Relaxed structures: CdZnTe2

A uniaxial stress strained CdZnTe2 along [110]. Positive strain is tensile. Indices refer to the conventional cell of the ordered crystal (P-4m2). On the cubic axes of the simpler crystal in which Zn and Cd aren't told apart, [110] is of the type <100>. The atoms and the rest of the lattice relaxed, so that the only stress is the imposed one.

CdZnTe2 (P-4m2), relaxed in HSE06 (VASP):
{"group": "P-4m2", "cell": {"a": 4.478, "c": 6.39}, "sites": [["Cd", "1a", 0, 0, 0], ["Te", "2g", 0, 0.5, 0.2692], ["Zn", "1c", 0.5, 0.5, 0.5]]}

CdZnTe2 (P-4m2), +1% uniaxial strain along [110], relaxed in HSE06 (VASP):
{"group": "C222", "cell": {"a": 6.309, "b": 6.396, "c": 6.366}, "sites": [["Cd", "2d", 0, 0, 0.5], ["Te", "4k", 0.25, 0.25, 0.2308], ["Zn", "2b", 0, 0.5, 0]]}

CdZnTe2 (P-4m2), +1% uniaxial strain along [110], relaxed in PBEsol (VASP):
{"group": "C222", "cell": {"a": 6.236, "b": 6.322, "c": 6.297}, "sites": [["Cd", "2a", 0, 0, 0], ["Te", "4k", 0.25, 0.25, 0.7299], ["Zn", "2c", 0, 0.5, 0.5]]}

CdZnTe2 (P-4m2), +1% uniaxial strain along [110], relaxed in r2SCAN (VASP):
{"group": "C222", "cell": {"a": 6.286, "b": 6.37, "c": 6.362}, "sites": [["Cd", "2d", 0, 0, 0.5], ["Te", "4k", 0.25, 0.25, 0.2295], ["Zn", "2b", 0, 0.5, 0]]}

CdZnTe2 (P-4m2), +2% uniaxial strain along [110], relaxed in HSE06 (VASP):
{"group": "C222", "cell": {"a": 6.286, "b": 6.459, "c": 6.343}, "sites": [["Cd", "2d", 0, 0, 0.5], ["Te", "4k", 0.25, 0.25, 0.2308], ["Zn", "2b", 0, 0.5, 0]]}

CdZnTe2 (P-4m2), +2% uniaxial strain along [110], relaxed in PBEsol (VASP):
{"group": "C222", "cell": {"a": 6.213, "b": 6.385, "c": 6.274}, "sites": [["Cd", "2a", 0, 0, 0], ["Te", "4k", 0.25, 0.25, 0.7299], ["Zn", "2c", 0, 0.5, 0.5]]}

CdZnTe2 (P-4m2), +2% uniaxial strain along [110], relaxed in r2SCAN (VASP):
{"group": "C222", "cell": {"a": 6.262, "b": 6.433, "c": 6.341}, "sites": [["Cd", "2a", 0, 0, 0], ["Te", "4k", 0.25, 0.25, 0.7295], ["Zn", "2c", 0, 0.5, 0.5]]}

CdZnTe2 (P-4m2), +3% uniaxial strain along [110], relaxed in HSE06 (VASP):
{"group": "C222", "cell": {"a": 6.263, "b": 6.522, "c": 6.32}, "sites": [["Cd", "2a", 0, 0, 0], ["Te", "4k", 0.25, 0.25, 0.7308], ["Zn", "2c", 0, 0.5, 0.5]]}

CdZnTe2 (P-4m2), +3% uniaxial strain along [110], relaxed in PBEsol (VASP):
{"group": "C222", "cell": {"a": 6.19, "b": 6.448, "c": 6.252}, "sites": [["Cd", "2a", 0, 0, 0], ["Te", "4k", 0.25, 0.25, 0.7299], ["Zn", "2c", 0, 0.5, 0.5]]}

CdZnTe2 (P-4m2), +3% uniaxial strain along [110], relaxed in r2SCAN (VASP):
{"group": "C222", "cell": {"a": 6.238, "b": 6.496, "c": 6.32}, "sites": [["Cd", "2a", 0, 0, 0], ["Te", "4k", 0.25, 0.25, 0.7295], ["Zn", "2c", 0, 0.5, 0.5]]}

CdZnTe2 (P-4m2), +3% uniaxial strain along [110], other dimensions held, relaxed in HSE06 (VASP):
{"group": "P2", "cell": {"a": 4.543, "b": 6.389, "c": 4.548, "beta": 91.69}, "sites": [["Cd", "1a", 0, 0.0001, 0], ["Te", "1b", 0, 0.2689, 0.5], ["Te", "1c", 0.5, 0.731, 0], ["Zn", "1d", 0.5, 0.5001, 0.5]]}

CdZnTe2 (P-4m2), +3% uniaxial strain along [110], other dimensions held, relaxed in PBEsol (VASP):
{"group": "P2", "cell": {"a": 4.492, "b": 6.32, "c": 4.495, "beta": 91.69}, "sites": [["Cd", "1a", 0, 0.0001, 0], ["Te", "1b", 0, 0.2698, 0.5], ["Te", "1c", 0.5, 0.7301, 0], ["Zn", "1d", 0.5, 0.5001, 0.5]]}

CdZnTe2 (P-4m2), +3% uniaxial strain along [110], other dimensions held, relaxed in r2SCAN (VASP):
{"group": "P2", "cell": {"a": 4.525, "b": 6.39, "c": 4.529, "beta": 91.69}, "sites": [["Cd", "1a", 0, 0.0001, 0], ["Te", "1b", 0, 0.2702, 0.5], ["Te", "1c", 0.5, 0.7297, 0], ["Zn", "1d", 0.5, 0.5001, 0.5]]}
